Orthorhombic Sr3Ru2NiO9 from first principles

The starting structure is that of Ba3Ru2CuO9 (Cmcm), with Cu replaced by Ni, and Ba replaced by Sr.

VASP relaxed the atoms and the lattice in PBE+U, with PBE PAW potentials (O, Ni_pv, Sr_sv, Ru_pv), a 520 eV cutoff, Gaussian smearing of 0.05 eV, U = 6.2 eV on Ni d and 5×5×2 k-points along the computed cell's own vectors. r2SCAN was run once at that geometry, with no U, from the same starting spins. The spins are collinear and spin–orbit coupling is left out, so no moment has an orbital part. An atom's moment is the part within a sphere round it, so the atoms' moments needn't add up to the cell's. In a test, such moments on V to Ni lay typically 0.2 to 0.4 μB from measured ordered moments. In a test, a search of spin orders like the one below ended with antiparallel spins for three in four known antiferromagnets, and with parallel ones for seven in eight ferromagnets.

Computing times, on virtual CPUs of a shared Intel Xeon server
Method | k-points | Work | Runs | Total CPU time
PBE+U (VASP) | 5×5×2 | 1 cell of 30 atoms, relaxed | 5 | 18 h
r2SCAN (VASP) | 5×5×2 | 1 cell of 30 atoms, fixed geometry | 1 | 2.6 h
A total includes any relaxation, mostly from another method's geometry, and further runs for band edges, spin states, other properties or references, whose cells and meshes can differ.

A machine-learned potential finds that the relaxed structure, once disturbed, distorts and gains about 12 meV per atom or more. The PBE+U formation energy is against the pure elements, each relaxed by the same method but with no U on Ni. It includes the fitted corrections of Wang et al. (2021) that the Materials Project uses: −0.687 eV for each O and −2.541 eV for each Ni. In a test on known compounds, such values lay typically 0.05 eV per atom from measured enthalpies, and over 0.18 in one case of ten. It doesn't show whether the crystal is stable against other compounds.

Net spin moment of the 30-atom cell: PBE+U gives 12.00 μB, r2SCAN gives 12.00 μB
Formation energy: PBE+U gives −2.213 eV/atom
Volume: PBE+U gives 12.73 Å³ per atom

In PBE+U the state given has parallel spins, and a gap at the computed k-points. Its spins started with sizes of 3 μB on Ni and 2 μB on Ru. The crystal was first relaxed from a start with parallel spins, and two other patterns of signs were then tried at that geometry. The first state is the one given. The nearest other had antiparallel spins that cancel, and lay 14 meV per atom of Ni or Ru above it. An order that wasn't tried may lie lower. The relaxation kept the symmetry of the atoms and their starting spins. Any distortions of under 0.02 Å were then averaged out.

The crystal is orthorhombic (Cmcm). Its 30-atom cell in JSON:
{"lattice_angstrom": [[2.8319, -4.8976, 0.0], [2.8319, 4.8976, 0.0], [0.0, 0.0, 13.7729]], "species": ["O", "O", "O", "O", "O", "O", "O", "O", "O", "O", "O", "O", "O", "O", "O", "O", "O", "O", "Ni", "Ni", "Sr", "Sr", "Sr", "Sr", "Sr", "Sr", "Ru", "Ru", "Ru", "Ru"], "fractional": [[0.8251, 0.6666, 0.9121], [0.6666, 0.8251, 0.0879], [0.1749, 0.3334, 0.4121], [0.3334, 0.1749, 0.5879], [0.1749, 0.3334, 0.0879], [0.3334, 0.1749, 0.9121], [0.8251, 0.6666, 0.5879], [0.6666, 0.8251, 0.4121], [0.1775, 0.8225, 0.08], [0.8225, 0.1775, 0.92], [0.8225, 0.1775, 0.58], [0.1775, 0.8225, 0.42], [0.4994, 0.5006, 0.25], [0.5006, 0.4994, 0.75], [0.4936, 0.9953, 0.25], [0.9953, 0.4936, 0.75], [0.5064, 0.0047, 0.75], [0.0047, 0.5064, 0.25], [0.0, 0.0, 0.0], [0.0, 0.0, 0.5], [0.6682, 0.3318, 0.0895], [0.3318, 0.6682, 0.9105], [0.3318, 0.6682, 0.5895], [0.6682, 0.3318, 0.4105], [0.9975, 0.0025, 0.75], [0.0025, 0.9975, 0.25], [0.6641, 0.3359, 0.8391], [0.3359, 0.6641, 0.1609], [0.3359, 0.6641, 0.3391], [0.6641, 0.3359, 0.6609]]}

Spin moments in μB, in the same order of atoms:
PBE+U: 0.16 0.16 0.16 0.16 0.16 0.16 0.16 0.16 0.15 0.15 0.15 0.15 0.10 0.10 0.10 0.10 0.10 0.10 1.80 1.80 0.01 0.01 0.01 0.01 0.00 0.00 1.27 1.27 1.27 1.27
r2SCAN: 0.17 0.17 0.17 0.17 0.17 0.17 0.17 0.17 0.16 0.16 0.16 0.16 0.10 0.10 0.10 0.10 0.10 0.10 1.71 1.71 0.00 0.00 0.00 0.00 0.00 0.00 1.34 1.34 1.34 1.34